Relaxed structures: SrCu2O2

A uniaxial stress strained SrCu2O2 along [110]. Positive strain is tensile. The atoms and the rest of the lattice relaxed, so that the only stress is the imposed one.

SrCu2O2 (I41/amd), relaxed in HSE06 (VASP):
{"group": "I4_1/amd", "origin": 2, "cell": {"a": 5.511, "c": 9.835}, "sites": [["Cu", "8c", 0, 0, 0], ["O", "8e", 0, 0.25, 0.1249], ["Sr", "4b", 0, 0.25, 0.375]]}

SrCu2O2 (I41/amd), +0.75% uniaxial strain along [110], relaxed in HSE06 (VASP):
{"group": "Fddd", "origin": 2, "cell": {"a": 7.76, "b": 7.833, "c": 9.818}, "sites": [["Cu", "16d", 0, 0, 0.5], ["O", "16g", 0.125, 0.125, 0.375], ["Sr", "8a", 0.125, 0.125, 0.125]]}

SrCu2O2 (I41/amd), +0.75% uniaxial strain along [110], relaxed in PBEsol (VASP):
{"group": "Fddd", "origin": 2, "cell": {"a": 7.641, "b": 7.721, "c": 9.764}, "sites": [["Cu", "16d", 0, 0, 0.5], ["O", "16g", 0.125, 0.125, 0.374], ["Sr", "8a", 0.125, 0.125, 0.125]]}

SrCu2O2 (I41/amd), +0.75% uniaxial strain along [110], relaxed in r2SCAN (VASP):
{"group": "Fddd", "origin": 2, "cell": {"a": 7.696, "b": 7.774, "c": 9.828}, "sites": [["Cu", "16d", 0, 0, 0.5], ["O", "16g", 0.125, 0.125, 0.3746], ["Sr", "8a", 0.125, 0.125, 0.125]]}

SrCu2O2 (I41/amd), +1.5% uniaxial strain along [110], relaxed in HSE06 (VASP):
{"group": "Fddd", "origin": 2, "cell": {"a": 7.751, "b": 7.891, "c": 9.803}, "sites": [["Cu", "16d", 0, 0, 0.5], ["O", "16g", 0.125, 0.125, 0.3752], ["Sr", "8a", 0.125, 0.125, 0.125]]}

SrCu2O2 (I41/amd), +1.5% uniaxial strain along [110], relaxed in PBEsol (VASP):
{"group": "Fddd", "origin": 2, "cell": {"a": 7.619, "b": 7.778, "c": 9.748}, "sites": [["Cu", "16d", 0, 0, 0.5], ["O", "16g", 0.125, 0.125, 0.3742], ["Sr", "8a", 0.125, 0.125, 0.125]]}

SrCu2O2 (I41/amd), +1.5% uniaxial strain along [110], relaxed in r2SCAN (VASP):
{"group": "Fddd", "origin": 2, "cell": {"a": 7.673, "b": 7.832, "c": 9.813}, "sites": [["Cu", "16d", 0, 0, 0.5], ["O", "16g", 0.125, 0.125, 0.3749], ["Sr", "8a", 0.125, 0.125, 0.125]]}

SrCu2O2 (I41/amd), +2.25% uniaxial strain along [110], relaxed in HSE06 (VASP):
{"group": "Fddd", "origin": 2, "cell": {"a": 7.718, "b": 7.949, "c": 9.781}, "sites": [["Cu", "16d", 0, 0, 0.5], ["O", "16g", 0.125, 0.125, 0.3754], ["Sr", "8a", 0.125, 0.125, 0.125]]}

SrCu2O2 (I41/amd), +2.25% uniaxial strain along [110], relaxed in PBEsol (VASP):
{"group": "Fddd", "origin": 2, "cell": {"a": 7.598, "b": 7.836, "c": 9.732}, "sites": [["Cu", "16d", 0, 0, 0.5], ["O", "16g", 0.125, 0.125, 0.3744], ["Sr", "8a", 0.125, 0.125, 0.125]]}

SrCu2O2 (I41/amd), +2.25% uniaxial strain along [110], relaxed in r2SCAN (VASP):
{"group": "Fddd", "origin": 2, "cell": {"a": 7.652, "b": 7.89, "c": 9.796}, "sites": [["Cu", "16d", 0, 0, 0.5], ["O", "16g", 0.125, 0.125, 0.3751], ["Sr", "8a", 0.125, 0.125, 0.125]]}

SrCu2O2 (I41/amd), +2.25% uniaxial strain along [110], other dimensions held, relaxed in HSE06 (VASP):
{"group": "Fddd", "origin": 2, "cell": {"a": 7.774, "b": 7.949, "c": 9.834}, "sites": [["Cu", "16d", 0, 0, 0.5], ["O", "16g", 0.125, 0.125, 0.376], ["Sr", "8a", 0.125, 0.125, 0.125]]}

SrCu2O2 (I41/amd), +2.25% uniaxial strain along [110], other dimensions held, relaxed in PBEsol (VASP):
{"group": "Fddd", "origin": 2, "cell": {"a": 7.664, "b": 7.836, "c": 9.779}, "sites": [["Cu", "16d", 0, 0, 0.5], ["O", "16g", 0.125, 0.125, 0.3751], ["Sr", "8a", 0.125, 0.125, 0.125]]}

SrCu2O2 (I41/amd), +2.25% uniaxial strain along [110], other dimensions held, relaxed in r2SCAN (VASP):
{"group": "Fddd", "origin": 2, "cell": {"a": 7.716, "b": 7.89, "c": 9.843}, "sites": [["Cu", "16d", 0, 0, 0.5], ["O", "16g", 0.125, 0.125, 0.3757], ["Sr", "8a", 0.125, 0.125, 0.125]]}
